Tetragonal Y5Mn4Rh11B4 from first principles

The starting structure is that of Y5Rh15B4 (P4/mmm), with the Rh on one of its sites replaced by Mn.

Method
VASP relaxed the atoms and the lattice in PBE, with PBE PAW potentials (B, Mn_pv, Y_sv, Rh_pv), a 520 eV cutoff, Gaussian smearing of 0.1 eV and 6×6×1 k-points along the computed cell's own vectors. The spins are collinear and spin–orbit coupling is left out, so no moment has an orbital part. An atom's moment is the part within a sphere round it, so the atoms' moments needn't add up to the cell's. In a test, such moments on V to Ni lay typically 0.2 to 0.4 μB from measured ordered moments. In a test, a search of spin orders like the one below ended with antiparallel spins for three in four known antiferromagnets, and with parallel ones for seven in eight ferromagnets.

Computing times, on virtual CPUs of a shared Intel Xeon server
Method | k-points | Work | Runs | Total CPU time
PBE (VASP) | 6×6×1 | 1 cell of 24 atoms, relaxed | 4 | 4 h
A total includes any relaxation, mostly from another method's geometry, and further runs for band edges, spin states, other properties or references, whose cells and meshes can differ.

The PBE formation energy is against the pure elements, each relaxed by the same method, and has no fitted corrections. In a test on known compounds, such values lay typically 0.05 eV per atom from measured enthalpies, and over 0.18 in one case of ten. It doesn't show whether the crystal is stable against other compounds.

Results
Property | Method and value
Net spin moment of the 24-atom cell | PBE gives 11.02 μB
Formation energy | PBE gives −0.520 eV/atom
Volume | PBE gives 15.04 Å³ per atom

In PBE the state given has parallel spins, and no gap or one of under 0.1 eV. Its spins started with sizes of 4 μB on Mn. The crystal was first relaxed from a start with parallel spins, and two other patterns of signs were then tried at that geometry. The first state is the one given. The nearest other had antiparallel spins that cancel, and lay 30 meV per atom of Mn above it. An order that wasn't tried may lie lower. The relaxation kept the symmetry of the atoms and their starting spins. Any distortions of under 0.02 Å were then averaged out.

Structure
The crystal is tetragonal, P4/mmm (No. 123), with a = 4.163 Å, c = 20.826 Å. These and the sites are of the conventional cell, and the computed one has 24 atoms.

Element | Site | Position | Spin moment in PBE (μB)
B | 2h | 1/2, 1/2, 0.1876 | −0.01
B | 2h | 1/2, 1/2, 0.3984 | −0.15
Mn | 4i | 0, 1/2, 0.3974 | 2.78
Y | 2g | 0, 0, 0.0954 | 0.00
Y | 2g | 0, 0, 0.2908 | −0.05
Y | 1b | 0, 0, 1/2 | −0.20
Rh | 2h | 1/2, 1/2, 0.0894 | −0.02
Rh | 2h | 1/2, 1/2, 0.2983 | 0.13
Rh | 1d | 1/2, 1/2, 1/2 | 0.13
Rh | 2f | 0, 1/2, 0 | −0.04
Rh | 4i | 0, 1/2, 0.1967 | 0.03